Crystal record: Sc2AsSe (Pmmn)

Sc2AsSe was derived from La2AsSe (Pmmn) by replacing La by Sc.

VASP relaxed the cell in PBEsol, with PBE PAW potentials (Sc_sv, As, Se), a 450 eV cutoff, Gaussian smearing of 0.1 eV. A copy was also relaxed with the machine-learned potential PET-OMAD-S.

Computing times, on virtual CPUs of a shared Intel Xeon server
Method | k-points | One run
PBEsol (VASP) | 8×6×4 | 2.4 min on 1 CPU
r2SCAN (VASP) | 8×6×4 | 58 s on 8 CPUs
OFR2 (VASP) | 8×6×4 | 2 min on 2 CPUs
HSE06 (VASP) | 8×6×4 | 15 min on 16 CPUs
PET-OMAD-S | n/a | under 1 s on 1 CPU
One run is the wall time to compute the 8-atom cell from scratch, at fixed geometry with those k-points, plus any analysis of its bands, orbitals and charges, which differs between methods. HSE06 (VASP) takes its exact exchange from every second k-point along each axis.

The thermal expansion is from quasi-harmonic theory to first order, for the perfect crystal. Against 74 measured crystals, r2SCAN's mean coefficient was typically 10% off, and one time in ten 30% or more. PBEsol's was no worse, at 9% and 21%. The phonons were computed in supercells, with k-meshes of their own and a smearing of 0.3 eV. The learned potential's expansion is only a rough guide: typically 10% off PBEsol's, and at times a third or more. A metal's electrons add a small part, which the learned potential leaves out. The heat capacity is that of harmonic phonons and any free electrons at the static lattice, with the work of expansion. Against 65 measured crystals, the heat capacity in r2SCAN or PBEsol was typically 1.5% off, and one time in ten 5% or more.

The crystal is orthorhombic (Pmmn). Its primitive cell in JSON:
{"lattice_angstrom": [[3.8297, 0.0, 0.0], [0.0, 5.3951, 0.0], [0.0, 0.0, 7.6825]], "species": ["As", "As", "Se", "Se", "Sc", "Sc", "Sc", "Sc"], "fractional": [[0.0, 0.5, 0.1249], [0.5, 0.0, 0.8751], [0.0, 0.5, 0.6216], [0.5, 0.0, 0.3784], [0.0, 0.0, 0.1173], [0.5, 0.5, 0.8827], [0.0, 0.0, 0.638], [0.5, 0.5, 0.362]]}

At 0 K, PBEsol finds no imaginary vibration at the zone centre.

Formation energy (eV/atom): PBEsol gives −1.594, PET-OMAD-S gives −1.622
Volume per atom (Å³): PBEsol gives 19.84, PET-OMAD-S gives 19.74
Mean linear thermal expansion coefficient at 300 K (10⁻⁶/K): PBEsol gives 11.4, PET-OMAD-S gives 10.9
Heat capacity at constant pressure at 300 K (J/(K·mol of atoms)): PBEsol gives 24.0, PET-OMAD-S gives 23.6

It has no band gap in PBEsol, and the states at the Fermi level are mainly Sc d. It has none in HSE06 either.